Crystal record: CsRb2Mn2F9 (P63/mmc)

The starting structure is that of Cs3Fe2F9 (P-62c), with Fe replaced by Mn, and the Cs on one of its sites replaced by Rb.

VASP relaxed the atoms and the lattice in PBE+U, with PBE PAW potentials (F, Mn_pv, Rb_sv, Cs_sv), a 520 eV cutoff, Gaussian smearing of 0.05 eV, U = 3.9 eV on Mn d and 4×4×2 k-points along the computed cell's own vectors. r2SCAN was run once at that geometry, with no U, from the same starting spins. The spins are collinear and spin–orbit coupling is left out, so no moment has an orbital part. An atom's moment is the part within a sphere round it, so the atoms' moments needn't add up to the cell's. In a test, such moments on V to Ni lay typically 0.2 to 0.4 μB from measured ordered moments. In a test, a search of spin orders like the one below ended with antiparallel spins for three in four known antiferromagnets, and with parallel ones for seven in eight ferromagnets.

Computing times, on virtual CPUs of a shared Intel Xeon server
Method | k-points | Work | Runs | Total CPU time
PBE+U (VASP) | 4×4×2 | 1 cell of 28 atoms, relaxed | 5 | 3.9 h
r2SCAN (VASP) | 4×4×2 | 1 cell of 28 atoms, fixed geometry | 1 | 2.2 h
A total includes any relaxation, mostly from another method's geometry, and further runs for band edges, spin states, other properties or references, whose cells and meshes can differ.

A machine-learned potential finds that the relaxed structure, once disturbed, distorts and gains about 33 meV per atom or more. The PBE+U formation energy is against the pure elements, each relaxed by the same method but with no U on Mn. It includes the fitted corrections of Wang et al. (2021) that the Materials Project uses: −0.462 eV for each F and −1.668 eV for each Mn. In a test on known compounds, such values lay typically 0.05 eV per atom from measured enthalpies, and over 0.18 in one case of ten. It doesn't show whether the crystal is stable against other compounds.

The crystal is hexagonal (P63/mmc). Its 28-atom cell in fractional coordinates:
a, b, c = 6.274, 6.274, 15.191 Å; α, β, γ = 90°, 90°, 120°
F 0.7338 0.8669 0.75
F 0.1331 0.8669 0.75
F 0.1331 0.2662 0.75
F 0.8669 0.7338 0.25
F 0.8669 0.1331 0.25
F 0.2662 0.1331 0.25
F 0.692 0.846 0.4086
F 0.154 0.846 0.4086
F 0.154 0.308 0.4086
F 0.692 0.846 0.0914
F 0.154 0.846 0.0914
F 0.154 0.308 0.0914
F 0.846 0.692 0.9086
F 0.846 0.154 0.9086
F 0.308 0.154 0.9086
F 0.846 0.692 0.5914
F 0.846 0.154 0.5914
F 0.308 0.154 0.5914
Mn 0 0 0.8479
Mn 0 0 0.6521
Mn 0 0 0.3479
Mn 0 0 0.1521
Rb 0.6667 0.3333 0.4448
Rb 0.6667 0.3333 0.0552
Rb 0.3333 0.6667 0.9448
Rb 0.3333 0.6667 0.5552
Cs 0.6667 0.3333 0.75
Cs 0.3333 0.6667 0.25

Spin moments in μB, in the same order of atoms:
PBE+U: −0.03 −0.03 −0.03 −0.03 −0.03 −0.03 0.00 0.00 0.00 0.00 0.00 0.00 0.00 0.00 0.00 0.00 0.00 0.00 3.96 3.96 3.96 3.96 0.00 0.00 0.00 0.00 0.00 0.00
r2SCAN: 0.00 0.00 0.00 0.00 0.00 0.00 0.04 0.04 0.04 0.04 0.04 0.04 0.04 0.04 0.04 0.04 0.04 0.04 3.77 3.77 3.77 3.77 0.00 0.00 0.00 0.00 0.00 0.00

Property | Method and value
Net spin moment of the 28-atom cell | PBE+U gives 16.00 μB, r2SCAN gives 16.00 μB
Formation energy | PBE+U gives −2.872 eV/atom
Volume | PBE+U gives 18.50 Å³ per atom

In PBE+U the state given has parallel spins, and a gap at the computed k-points. Its spins started with sizes of 5 μB on Mn. The crystal was first relaxed from a start with parallel spins, and two other patterns of signs were then tried at that geometry. The first state is the one given. The nearest other had antiparallel spins that cancel, and lay within 1 meV per atom of Mn of it, above or below. So small a difference leaves the true order open. The relaxation kept the symmetry of the atoms and their starting spins. Any distortions of under 0.02 Å were then averaged out. The crystal started in the space group P-62c and ended in P63/mmc.